Relaxed structures: La2Co2AlAs

One point defect at a time was put into La2Co2AlAs: Al vacancy; As vacancy. The perfect cell has 24 atoms. Its lattice was held, and the atoms relaxed.

A neutral Al vacancy in La2Co2AlAs (P4mm), 24-atom cell, spin-polarized, relaxed in PBE (VASP):
{"group": "I4mm", "cell": {"a": 8.429, "c": 14.229}, "sites": [["Al", "2a", 0, 0, 0.9063], ["Al", "4b", 0, 0.5, 0.413], ["As", "8c", 0.2497, 0.2497, 0.5855], ["Co", "8d", 0, 0.2483, 0.999], ["Co", "8d", 0, 0.2596, 0.5028], ["La", "2a", 0, 0, 0.1442], ["La", "2a", 0, 0, 0.6482], ["La", "4b", 0, 0.5, 0.1517], ["La", "8c", 0.2402, 0.2402, 0.3521]]}

A neutral As vacancy in La2Co2AlAs (P4mm), 24-atom cell, spin-polarized, relaxed in PBE (VASP):
{"group": "I4mm", "cell": {"a": 8.429, "c": 14.229}, "sites": [["Al", "8c", 0.2489, 0.2489, 0.1643], ["As", "2a", 0, 0, 0.842], ["As", "4b", 0, 0.5, 0.3387], ["Co", "8d", 0, 0.2479, 0.7519], ["Co", "8d", 0, 0.258, 0.2509], ["La", "2a", 0, 0, 0.0978], ["La", "2a", 0, 0, 0.6039], ["La", "4b", 0, 0.5, 0.0945], ["La", "8c", 0.2439, 0.2439, 0.3962]]}
